Monoclinic Cs2PbI4 from first principles

This crystal was derived from Rb2PbI4 (C2/m) by replacing Rb by Cs.

How was it computed?
Structure relaxed by HSE06 in our DFT code. Also run on that structure: r2SCAN+SOC (our DFT code). Relaxed separately: r2SCAN (our DFT code) and the machine-learned potential MACE-MPA-0.

Computing times, on virtual CPUs of a shared AMD EPYC server
Method | k-points | One run
HSE06 (our DFT code) | 4×4×4 | 41 s on 4 CPUs
r2SCAN (our DFT code) | 6×6×6 | 2.4 min on 1 CPU
r2SCAN+SOC (our DFT code) | 6×6×6 | 1.7 min on 4 CPUs
MN12-SX (VASP) | 3×3×3 | not given
MACE-MPA-0 | n/a | under 1 s on 1 CPU
One run is the wall time to compute the 7-atom cell from scratch, at fixed geometry with those k-points, plus any analysis of its bands, orbitals and charges, which differs between methods. Semilocal runs correct the energies, forces and stresses of HSE06 (our DFT code) for a coarse k-mesh, and a single run's time leaves them out.

The formation energy's elemental references include the I2 molecule. The HSE06 k-mesh is coarse, which can put its gap about 0.05 eV off.

What does the calculation predict?
Band gap (eV): HSE06 gives 3.20, r2SCAN gives 2.84, r2SCAN+SOC gives 2.21
Formation energy (eV/atom): HSE06 gives −1.363, r2SCAN gives −1.500, MACE-MPA-0 gives −1.321
Volume per atom (Å³): HSE06 gives 49.83, r2SCAN gives 49.03, MACE-MPA-0 gives 50.89
Bulk modulus (GPa): MACE-MPA-0 gives 12
Harmonic-mean electron mass (m_e): r2SCAN gives 0.565, r2SCAN+SOC gives 0.594
Harmonic-mean hole mass (m_e): r2SCAN gives 1.60, r2SCAN+SOC gives 1.54
Shear modulus (GPa): MACE-MPA-0 gives 6
Debye temperature from elasticity (K): MACE-MPA-0 gives 101

In HSE06 the gap is indirect. OFR2 in the program VASP has no result, as it failed a test of convergence.

What is known of its stability?
At 0 K, HSE06 finds no imaginary vibration at the zone centre.

Where are the atoms?
Monoclinic, C2/m (No. 12), with a = 15.257 Å, b = 4.922 Å, c = 10.300 Å, β = 115.6°
Cs 4i (0.3431, 0, 0.3278)
I 4i (0.0595, 0, 0.3418), 4i (0.6532, 0, 0.0519)
Pb 2a (0, 0, 0)

Pb has 6 I at 3.23 to 3.28 Å.